Relaxed structures: LuCu5

Biaxial strain was applied to LuCu5 in the (001) plane. Positive strain is tensile. The atoms and the rest of the lattice relaxed, so that the only stress is the imposed one.

LuCu5 (F-43m), relaxed in PBEsol (GPAW):
{"group": "F-43m", "cell": {"a": 6.892}, "sites": [["Cu", "4d", 0.25, 0.25, 0.75], ["Cu", "16e", 0.1242, 0.1242, 0.3758], ["Lu", "4a", 0, 0, 0]]}

LuCu5 (F-43m), -2% biaxial strain in the (001) plane, relaxed in PBEsol (GPAW):
{"group": "I-4m2", "cell": {"a": 4.776, "c": 7.054}, "sites": [["Cu", "2c", 0, 0.5, 0.25], ["Cu", "8i", 0, 0.2469, 0.6257], ["Lu", "2a", 0, 0, 0]]}

LuCu5 (F-43m), -1% biaxial strain in the (001) plane, relaxed in PBEsol (GPAW):
{"group": "I-4m2", "cell": {"a": 4.824, "c": 6.975}, "sites": [["Cu", "2c", 0, 0.5, 0.25], ["Cu", "8i", 0, 0.2475, 0.6249], ["Lu", "2a", 0, 0, 0]]}

LuCu5 (F-43m), +1% biaxial strain in the (001) plane, relaxed in PBEsol (GPAW):
{"group": "I-4m2", "cell": {"a": 4.922, "c": 6.809}, "sites": [["Cu", "2d", 0, 0.5, 0.75], ["Cu", "8i", 0, 0.2492, 0.3768], ["Lu", "2a", 0, 0, 0]]}

LuCu5 (F-43m), +2% biaxial strain in the (001) plane, relaxed in PBEsol (GPAW):
{"group": "I-4m2", "cell": {"a": 4.971, "c": 6.731}, "sites": [["Cu", "2d", 0, 0.5, 0.75], ["Cu", "8i", 0, 0.2504, 0.3779], ["Lu", "2a", 0, 0, 0]]}

LuCu5 (F-43m), +2% biaxial strain in the (001) plane, other dimensions held, relaxed in PBEsol (GPAW):
{"group": "I-4m2", "cell": {"a": 4.971, "c": 6.892}, "sites": [["Cu", "2d", 0, 0.5, 0.75], ["Cu", "8i", 0, 0.2492, 0.3767], ["Lu", "2a", 0, 0, 0]]}
